Relaxed structures: Pt4S2Se3Te3

One point defect at a time was put into Pt4S2Se3Te3: Te-on-Pt antisite (next to 2 S and 4 Te); S interstitial. The perfect cell has 24 atoms. Its lattice was held, and the atoms relaxed.

Pt4S2Se3Te3 (P1), relaxed in r2SCAN+D3(BJ):
24
Lattice="-1.7793 -3.8143 6.3376 1.7793 -3.8143 -6.3376 9.0842 1.9071 5.8865" pbc="T T T"
Pt 1.793 -3.814 -6.309
Se 1.807 -3.814 -1.81
Pt 5.931 -1.907 -1.73
S 6.771 -3.814 -0.403
Te 3.866 -1.908 -0.071
Pt 0.013 -3.814 0.028
Pt 5.062 -3.814 1.324
Se 9.015 -1.907 1.294
S 0.779 -5.722 1.379
S 0.779 -1.907 1.379
Te 6.166 -5.721 2.823
Te 6.166 -1.907 2.823
Te 3.144 -3.814 3.118
Te 3.144 0 3.118
Se 0.028 -3.814 4.528
Se 8.217 -3.814 4.511
Se 8.217 0 4.511
Pt 4.152 -1.907 4.607
S 4.992 -3.814 5.935
Te 2.087 -1.908 6.267
Se 7.236 -1.907 7.632
Pt 3.283 -3.814 7.662
Pt 8.182 -3.814 9.012
Pt 8.182 0 9.012

Pt4S2Se3Te3 (P1), relaxed in rVV10:
24
Lattice="-1.8183 -3.8983 6.4802 1.8183 -3.8983 -6.4802 9.1626 1.9492 5.9851" pbc="T T T"
Pt 1.838 -3.898 -6.452
Se 1.854 -3.898 -1.853
Pt 5.995 -1.949 -1.78
S 6.85 -3.898 -0.422
Te 3.887 -1.95 -0.087
Pt 0.02 -3.898 0.028
Pt 5.103 -3.899 1.339
Se 9.096 -1.949 1.285
S 0.804 -5.848 1.406
S 0.804 -1.949 1.406
Te 6.23 -5.847 2.872
Te 6.23 -1.948 2.872
Te 3.145 -3.898 3.176
Te 3.145 0 3.176
Se 0.035 -3.898 4.627
Se 8.287 -3.899 4.573
Se 8.287 -0.001 4.573
Pt 4.177 -1.949 4.7
S 5.031 -3.898 6.058
Te 2.069 -1.95 6.393
Pt 3.285 -3.899 7.82
Se 7.277 -1.949 7.765
Pt 8.251 -3.898 9.173
Pt 8.251 0 9.173

A neutral Te-on-Pt antisite (next to 2 S and 4 Te) in Pt4S2Se3Te3 (P1), 24-atom cell, relaxed in r2SCAN+D3(BJ):
24
Lattice="-1.7793 -3.8143 6.3376 1.7793 -3.8143 -6.3376 9.0842 1.9071 5.8865" pbc="T T T"
Se 1.827 -3.823 -1.829
Te 6.039 -1.909 -1.657
Pt 0.021 -3.819 -0.003
Te 3.716 -1.907 0.039
S 0.762 -5.719 1.349
Pt 5.063 -3.836 1.342
Se 9.005 -1.904 1.287
S 0.74 -1.908 1.357
Te 6.152 -1.907 2.832
Te 3.023 -3.727 3.034
Te 3.028 -0.09 3.031
Se 0.007 -3.807 4.515
Se 8.2 -3.803 4.492
Se 8.215 -0.01 4.488
Pt 4.137 -1.908 4.626
Pt 9.068 -5.715 5.889
S 5.1 -3.584 6.076
S 5.102 -0.232 6.083
Te 2.055 -1.907 6.275
Se 7.256 -1.911 7.618
Pt 3.288 -3.793 7.677
Pt 8.191 -3.821 9.003
Te 4.6 -1.906 9.007
Pt 8.162 0.007 9.007

A neutral Te-on-Pt antisite (next to 2 S and 4 Te) in Pt4S2Se3Te3 (P1), 24-atom cell, relaxed in rVV10:
24
Lattice="-1.8183 -3.8983 6.4802 1.8183 -3.8983 -6.4802 9.1626 1.9492 5.9851" pbc="T T T"
Se 1.874 -3.906 -1.87
Te 6.1 -1.95 -1.71
Pt 0.028 -3.903 -0.004
Te 3.733 -1.949 0.031
Se 9.086 -1.947 1.281
S 0.787 -5.846 1.377
Pt 5.103 -3.919 1.355
S 0.763 -1.95 1.387
Te 6.217 -1.949 2.877
Te 3.025 -3.803 3.087
Te 3.031 -0.098 3.085
Se 0.016 -3.892 4.615
Se 8.271 -3.886 4.557
Se 8.286 -0.011 4.554
Pt 4.165 -1.95 4.717
Pt 9.152 -5.84 5.989
S 5.141 -3.661 6.199
S 5.142 -0.237 6.206
Te 2.039 -1.949 6.4
Pt 3.288 -3.878 7.833
Se 7.302 -1.952 7.751
Pt 8.261 -3.906 9.167
Te 4.618 -1.948 9.191
Pt 8.232 0.008 9.172

A neutral S interstitial in Pt4S2Se3Te3 (P1), 24-atom cell, relaxed in r2SCAN+D3(BJ):
25
Lattice="-1.7793 -3.8143 6.3376 1.7793 -3.8143 -6.3376 9.0842 1.9071 5.8865" pbc="T T T"
Se 1.619 -3.819 -1.865
Pt 6.037 -1.916 -1.678
Pt 10.67 -1.975 -0.463
S 6.901 -3.777 -0.336
Te 3.909 -1.915 -0.058
S 1.464 -4.756 1.081
Pt 5.15 -3.809 1.337
Se 8.774 -1.993 1.27
S 0.568 -1.88 1.31
S 0.666 -6.42 1.751
Pt 9.801 -3.857 2.65
Pt 9.735 -0.08 2.663
Te 6.201 -5.716 2.827
Te 6.266 -1.916 2.801
Te 3.312 -3.755 3.227
Te 3.31 -0.078 3.215
Se 7.919 0.06 4.39
Se -0.103 -3.87 4.48
Se 8.107 -3.822 4.524
Pt 4.42 -1.92 4.703
Pt 8.917 -1.773 5.796
S 5.12 -3.858 6.001
Te 2.267 -1.925 6.215
Se 7.135 -1.961 7.591
Pt 3.371 -3.833 7.682

A neutral S interstitial in Pt4S2Se3Te3 (P1), 24-atom cell, relaxed in rVV10:
25
Lattice="-1.8183 -3.8983 6.4802 1.8183 -3.8983 -6.4802 9.1626 1.9492 5.9851" pbc="T T T"
Se 1.692 -3.904 -1.902
Pt 6.071 -1.956 -1.739
Pt 10.816 -2.021 -0.499
S 6.956 -3.853 -0.365
Te 3.904 -1.954 -0.085
S 1.499 -4.873 1.096
Pt 5.164 -3.889 1.342
Se 8.867 -2.043 1.27
S 0.613 -1.921 1.344
S 0.698 -6.564 1.794
Pt 9.862 -0.08 2.697
Te 6.307 -1.957 2.834
Te 6.237 -5.838 2.863
Te 3.294 -3.831 3.285
Te 3.292 -0.086 3.273
Se 8.014 0.065 4.464
Se -0.062 -3.948 4.591
Se 8.199 -3.913 4.596
Pt 4.431 -1.963 4.79
Pt 9.018 -1.81 5.898
S 5.135 -3.945 6.118
Te 2.236 -1.968 6.328
Se 7.196 -2.006 7.737
Pt 3.343 -3.917 7.831
Pt 8.116 -0.044 9.159
